Relaxed structures: La3As2Se

In La3As2Se, a fraction x of the As atoms was replaced by P. Every composition used one cell of 12 atoms with 4 of these sites, and the atoms and the lattice relaxed.

La3As2Se (C2/m), relaxed in r2SCAN:
{"group": "C2/m", "cell": {"a": 7.546, "b": 13.1, "c": 4.36, "beta": 125.27}, "sites": [["As", "4h", 0, 0.1656, 0.5], ["La", "2a", 0, 0, 0], ["La", "4g", 0, 0.3284, 0], ["Se", "2d", 0, 0.5, 0.5]]}

La3As2Se (C2/m), relaxed in PBEsol:
{"group": "C2/m", "cell": {"a": 7.44, "b": 12.914, "c": 4.3, "beta": 125.27}, "sites": [["As", "4h", 0, 0.1658, 0.5], ["La", "2a", 0, 0, 0], ["La", "4g", 0, 0.3295, 0], ["Se", "2d", 0, 0.5, 0.5]]}

La3As2Se (started in C2/m), relaxed in r2SCAN+SOC:
{"group": "Immm", "cell": {"a": 4.359, "b": 6.16, "c": 13.1}, "sites": [["As", "4j", 0, 0.5, 0.3344], ["La", "2a", 0, 0, 0], ["La", "4i", 0, 0, 0.3284], ["Se", "2d", 0, 0.5, 0]]}

La3As2Se (C2/m), relaxed in HSE06:
{"group": "C2/m", "cell": {"a": 7.518, "b": 13.057, "c": 4.344, "beta": 125.26}, "sites": [["As", "4h", 0, 0.1657, 0.5], ["La", "2a", 0, 0, 0], ["La", "4g", 0, 0.3284, 0], ["Se", "2d", 0, 0.5, 0.5]]}

La3As2Se (C2/m), relaxed in HSEsol+SOC:
{"group": "C2/m", "cell": {"a": 7.453, "b": 12.942, "c": 4.307, "beta": 125.26}, "sites": [["As", "4h", 0, 0.1657, 0.5], ["La", "2a", 0, 0, 0], ["La", "4g", 0, 0.3289, 0], ["Se", "2d", 0, 0.5, 0.5]]}

La6As3PSe2 (C2), relaxed in PBEsol:
{"group": "C2", "cell": {"a": 7.416, "b": 12.872, "c": 7.412, "beta": 109.43}, "sites": [["As", "2a", 0, 0.0853, 0], ["As", "2a", 0, 0.4158, 0], ["As", "2b", 0, 0.5841, 0.5], ["La", "4c", 0.2466, 0.9204, 0.2521], ["La", "4c", 0.247, 0.0775, 0.7474], ["La", "4c", 0.2471, 0.752, 0.7476], ["P", "2b", 0, 0.916, 0.5], ["Se", "2a", 0, 0.7488, 0], ["Se", "2b", 0, 0.2502, 0.5]]}

La6As3PSe2 (C2), relaxed in r2SCAN+SOC:
{"group": "C2", "cell": {"a": 7.518, "b": 13.057, "c": 7.517, "beta": 109.45}, "sites": [["As", "2a", 0, 0.0853, 0], ["As", "2a", 0, 0.4156, 0], ["As", "2b", 0, 0.5843, 0.5], ["La", "4c", 0.2469, 0.9215, 0.2521], ["La", "4c", 0.2472, 0.0765, 0.7476], ["La", "4c", 0.2473, 0.7519, 0.7478], ["P", "2b", 0, 0.9158, 0.5], ["Se", "2a", 0, 0.749, 0], ["Se", "2b", 0, 0.2501, 0.5]]}

La6As3PSe2 (C2), relaxed in HSEsol+SOC:
{"group": "C2", "cell": {"a": 7.43, "b": 12.898, "c": 7.426, "beta": 109.44}, "sites": [["As", "2a", 0, 0.0842, 0], ["As", "2b", 0, 0.5853, 0.5], ["As", "2b", 0, 0.9158, 0.5], ["La", "4c", 0.2468, 0.421, 0.752], ["La", "4c", 0.2471, 0.577, 0.2476], ["La", "4c", 0.2472, 0.2519, 0.2478], ["P", "2a", 0, 0.416, 0], ["Se", "2a", 0, 0.7502, 0], ["Se", "2b", 0, 0.2489, 0.5]]}

La3AsPSe (C2/c), relaxed in PBEsol:
{"group": "C2/c", "cell": {"a": 7.39, "b": 12.828, "c": 7.381, "beta": 109.44}, "sites": [["As", "4e", 0, 0.4159, 0.25], ["La", "4d", 0.25, 0.25, 0.5], ["La", "8f", 0.2437, 0.0777, 0.9996], ["P", "4e", 0, 0.0849, 0.25], ["Se", "4e", 0, 0.2514, 0.75]]}

La3AsPSe (C2/c), relaxed in r2SCAN+SOC:
{"group": "C2/c", "cell": {"a": 7.491, "b": 13.013, "c": 7.487, "beta": 109.47}, "sites": [["As", "4e", 0, 0.4157, 0.25], ["La", "4d", 0.25, 0.25, 0.5], ["La", "8f", 0.2441, 0.0767, 0.9999], ["P", "4e", 0, 0.0848, 0.25], ["Se", "4e", 0, 0.2511, 0.75]]}

La3AsPSe (C2/c), relaxed in HSE06:
{"group": "C2/c", "cell": {"a": 7.464, "b": 12.966, "c": 7.456, "beta": 109.46}, "sites": [["As", "4e", 0, 0.0843, 0.25], ["La", "4d", 0.25, 0.25, 0.5], ["La", "8f", 0.2439, 0.4234, 0.9998], ["P", "4e", 0, 0.4151, 0.25], ["Se", "4e", 0, 0.2488, 0.75]]}

La3AsPSe (C2/c), relaxed in HSEsol+SOC:
{"group": "C2/c", "cell": {"a": 7.404, "b": 12.856, "c": 7.396, "beta": 109.46}, "sites": [["As", "4e", 0, 0.0842, 0.25], ["La", "4d", 0.25, 0.25, 0.5], ["La", "8f", 0.244, 0.4228, 0.9997], ["P", "4e", 0, 0.4151, 0.25], ["Se", "4e", 0, 0.2487, 0.75]]}

La6AsP3Se2 (C2), relaxed in PBEsol:
{"group": "C2", "cell": {"a": 7.359, "b": 12.787, "c": 7.355, "beta": 109.5}, "sites": [["As", "2b", 0, 0.5853, 0.5], ["La", "4c", 0.2467, 0.0758, 0.7521], ["La", "4c", 0.2471, 0.9222, 0.2477], ["La", "4c", 0.2471, 0.252, 0.2476], ["P", "2a", 0, 0.0849, 0], ["P", "2a", 0, 0.4161, 0], ["P", "2b", 0, 0.915, 0.5], ["Se", "2a", 0, 0.7487, 0], ["Se", "2b", 0, 0.2501, 0.5]]}

La6AsP3Se2 (C2), relaxed in r2SCAN+SOC:
{"group": "C2", "cell": {"a": 7.462, "b": 12.971, "c": 7.461, "beta": 109.53}, "sites": [["As", "2a", 0, 0.0853, 0], ["La", "4c", 0.247, 0.5749, 0.2521], ["La", "4c", 0.2472, 0.4232, 0.7479], ["La", "4c", 0.2473, 0.7519, 0.7478], ["P", "2a", 0, 0.4151, 0], ["P", "2b", 0, 0.5848, 0.5], ["P", "2b", 0, 0.9159, 0.5], ["Se", "2a", 0, 0.7501, 0], ["Se", "2b", 0, 0.249, 0.5]]}

La6AsP3Se2 (C2), relaxed in HSEsol+SOC:
{"group": "C2", "cell": {"a": 7.373, "b": 12.815, "c": 7.369, "beta": 109.52}, "sites": [["As", "2a", 0, 0.0853, 0], ["La", "4c", 0.2469, 0.5753, 0.252], ["La", "4c", 0.2472, 0.4227, 0.7478], ["La", "4c", 0.2473, 0.7519, 0.7478], ["P", "2a", 0, 0.4151, 0], ["P", "2b", 0, 0.5848, 0.5], ["P", "2b", 0, 0.916, 0.5], ["Se", "2a", 0, 0.7501, 0], ["Se", "2b", 0, 0.2489, 0.5]]}

La3P2Se (C2/m), relaxed in r2SCAN:
{"group": "C2/m", "cell": {"a": 7.433, "b": 12.929, "c": 4.287, "beta": 125.2}, "sites": [["La", "2a", 0, 0, 0], ["La", "4g", 0, 0.325, 0], ["P", "4h", 0, 0.1651, 0.5], ["Se", "2d", 0, 0.5, 0.5]]}

La3P2Se (C2/m), relaxed in PBEsol:
{"group": "C2/m", "cell": {"a": 7.327, "b": 12.745, "c": 4.227, "beta": 125.2}, "sites": [["La", "2a", 0, 0, 0], ["La", "4g", 0, 0.3259, 0], ["P", "4h", 0, 0.1651, 0.5], ["Se", "2d", 0, 0.5, 0.5]]}

La3P2Se (started in C2/m), relaxed in r2SCAN+SOC:
{"group": "Immm", "cell": {"a": 4.286, "b": 6.073, "c": 12.928}, "sites": [["La", "2a", 0, 0, 0], ["La", "4i", 0, 0, 0.325], ["P", "4j", 0, 0.5, 0.3349], ["Se", "2d", 0, 0.5, 0]]}

La3P2Se (C2/m), relaxed in HSE06:
{"group": "C2/m", "cell": {"a": 7.4, "b": 12.877, "c": 4.268, "beta": 125.19}, "sites": [["La", "2a", 0, 0, 0], ["La", "4g", 0, 0.3249, 0], ["P", "4h", 0, 0.1651, 0.5], ["Se", "2d", 0, 0.5, 0.5]]}

La3P2Se (C2/m), relaxed in HSEsol+SOC:
{"group": "C2/m", "cell": {"a": 7.342, "b": 12.773, "c": 4.235, "beta": 125.2}, "sites": [["La", "2a", 0, 0, 0], ["La", "4g", 0, 0.3255, 0], ["P", "4h", 0, 0.1651, 0.5], ["Se", "2d", 0, 0.5, 0.5]]}
